Relaxed structures: HfZr2C2N

One point defect at a time was put into HfZr2C2N: C vacancy (next to 3 Hf and 3 Zr); O interstitial. The perfect cell has 24 atoms. Its lattice was held, and the atoms relaxed.

HfZr2C2N (P3m1), relaxed in r2SCAN:
{"group": "P3m1", "cell": {"a": 3.288, "c": 8.064}, "sites": [["C", "1a", 0, 0, 0.4908], ["C", "1b", "1/3", "2/3", 0.8387], ["Hf", "1b", "1/3", "2/3", 0.3372], ["N", "1c", "2/3", "1/3", 0.1704], ["Zr", "1a", 0, 0, 0.9968], ["Zr", "1c", "2/3", "1/3", 0.6661]]}

A neutral C vacancy (next to 3 Hf and 3 Zr) in HfZr2C2N (P3m1), 24-atom cell, relaxed in r2SCAN:
{"group": "P3m1", "cell": {"a": 6.576, "c": 8.064}, "sites": [["C", "1b", "1/3", "2/3", 0.8342], ["C", "3d", 0.0001, 0.5001, 0.4903], ["C", "3d", 0.332, 0.166, 0.8373], ["Hf", "1b", "1/3", "2/3", 0.3395], ["Hf", "3d", 0.3439, 0.172, 0.33], ["N", "1c", "2/3", "1/3", 0.1764], ["N", "3d", 0.1651, 0.3301, 0.172], ["Zr", "1a", 0, 0, 0.9964], ["Zr", "1c", "2/3", "1/3", 0.6646], ["Zr", "3d", 0.0004, 0.5002, 0.9983], ["Zr", "3d", 0.171, 0.342, 0.6711]]}

A neutral C vacancy (next to 3 Hf and 3 Zr) in HfZr2C2N (P3m1), 24-atom cell, relaxed in PBEsol:
{"group": "P3m1", "cell": {"a": 6.528, "c": 8.0}, "sites": [["C", "1b", "1/3", "2/3", 0.8335], ["C", "3d", 0.0002, 0.5001, 0.4917], ["C", "3d", 0.3318, 0.1659, 0.8365], ["Hf", "1b", "1/3", "2/3", 0.3383], ["Hf", "3d", 0.3435, 0.1718, 0.3291], ["N", "1c", "2/3", "1/3", 0.1754], ["N", "3d", 0.1653, 0.3306, 0.1715], ["Zr", "1a", 0, 0, 0.9975], ["Zr", "1c", "2/3", "1/3", 0.6647], ["Zr", "3d", 0.0002, 0.5001, 0.9996], ["Zr", "3d", 0.1709, 0.3418, 0.6712]]}

A neutral O interstitial in HfZr2C2N (P3m1), 24-atom cell, relaxed in r2SCAN:
{"group": "P3m1", "cell": {"a": 6.576, "c": 8.064}, "sites": [["C", "1b", "1/3", "2/3", 0.4936], ["C", "1c", "2/3", "1/3", 0.8004], ["C", "3d", 0.1652, 0.3303, 0.8348], ["C", "3d", 0.333, 0.1665, 0.4872], ["Hf", "1c", "2/3", "1/3", 0.3317], ["Hf", "3d", 0.1698, 0.3396, 0.3339], ["N", "1a", 0, 0, 0.1574], ["N", "3d", 0.0396, 0.5198, 0.1799], ["O", "1c", "2/3", "1/3", 0.0772], ["Zr", "1a", 0, 0, 0.6585], ["Zr", "1b", "1/3", "2/3", 0.0041], ["Zr", "3d", 0.33, 0.165, 0.993], ["Zr", "3d", 0.5003, 0.0007, 0.6629]]}

A neutral O interstitial in HfZr2C2N (P3m1), 24-atom cell, relaxed in PBEsol:
{"group": "P3m1", "cell": {"a": 6.528, "c": 8.0}, "sites": [["C", "1b", "1/3", "2/3", 0.4938], ["C", "1c", "2/3", "1/3", 0.8022], ["C", "3d", 0.1653, 0.3306, 0.834], ["C", "3d", 0.3331, 0.1665, 0.4885], ["Hf", "1c", "2/3", "1/3", 0.3319], ["Hf", "3d", 0.1693, 0.3386, 0.3336], ["N", "1a", 0, 0, 0.158], ["N", "3d", 0.0378, 0.5189, 0.1789], ["O", "1c", "2/3", "1/3", 0.0756], ["Zr", "1a", 0, 0, 0.659], ["Zr", "1b", "1/3", "2/3", 0.0029], ["Zr", "3d", 0.3289, 0.1644, 0.9936], ["Zr", "3d", 0.5001, 0.0001, 0.6628]]}
